Relaxed structures: Ge4Si

Biaxial strain was applied to Ge4Si in the (100) plane. Positive strain is tensile. Indices refer to the conventional cell of the ordered crystal (C2/m). On the cubic axes of the simpler crystal in which Si and Ge aren't told apart, (100) is of the type {211}. The atoms and the rest of the lattice relaxed, so that the only stress is the imposed one.

Ge4Si (C2/m), -1.6% biaxial strain in the (100) plane, relaxed in PBE (GPAW):
{"group": "C2/m", "cell": {"a": 13.357, "b": 3.972, "c": 9.718, "beta": 118.68}, "sites": [["Ge", "4i", 0.001, 0, 0.6271], ["Ge", "4i", 0.1023, 0.5, 0.7808], ["Ge", "4i", 0.196, 0, 0.168], ["Ge", "4i", 0.1993, 0, 0.4236], ["Si", "4i", 0.096, 0.5, 0.0244]]}

Ge4Si (C2/m), -0.8% biaxial strain in the (100) plane, relaxed in PBE (GPAW):
{"group": "C2/m", "cell": {"a": 13.36, "b": 4.004, "c": 9.797, "beta": 119.11}, "sites": [["Ge", "4i", 0.0012, 0, 0.627], ["Ge", "4i", 0.102, 0.5, 0.7809], ["Ge", "4i", 0.1958, 0, 0.1681], ["Ge", "4i", 0.1996, 0, 0.4235], ["Si", "4i", 0.0962, 0.5, 0.0243]]}

Ge4Si (C2/m), +0.8% biaxial strain in the (100) plane, relaxed in PBE (GPAW):
{"group": "C2/m", "cell": {"a": 13.371, "b": 4.069, "c": 9.955, "beta": 119.92}, "sites": [["Ge", "4i", 0.0017, 0, 0.6269], ["Ge", "4i", 0.1014, 0.5, 0.7811], ["Ge", "4i", 0.1953, 0, 0.1682], ["Ge", "4i", 0.2001, 0, 0.4234], ["Si", "4i", 0.0966, 0.5, 0.024]]}

Ge4Si (C2/m), +1.6% biaxial strain in the (100) plane, relaxed in PBE (GPAW):
{"group": "C2/m", "cell": {"a": 13.38, "b": 4.101, "c": 10.035, "beta": 120.32}, "sites": [["Ge", "4i", 0.0019, 0, 0.6269], ["Ge", "4i", 0.1012, 0.5, 0.7812], ["Ge", "4i", 0.1951, 0, 0.1682], ["Ge", "4i", 0.2003, 0, 0.4233], ["Si", "4i", 0.0967, 0.5, 0.024]]}

Ge4Si (C2/m), +1.6% biaxial strain in the (100) plane, other dimensions held, relaxed in PBE (GPAW):
{"group": "C2/m", "cell": {"a": 13.417, "b": 4.101, "c": 10.034, "beta": 119.91}, "sites": [["Ge", "4i", 0.0019, 0, 0.6269], ["Ge", "4i", 0.1013, 0.5, 0.7811], ["Ge", "4i", 0.1952, 0, 0.1681], ["Ge", "4i", 0.2002, 0, 0.4234], ["Si", "4i", 0.0966, 0.5, 0.024]]}
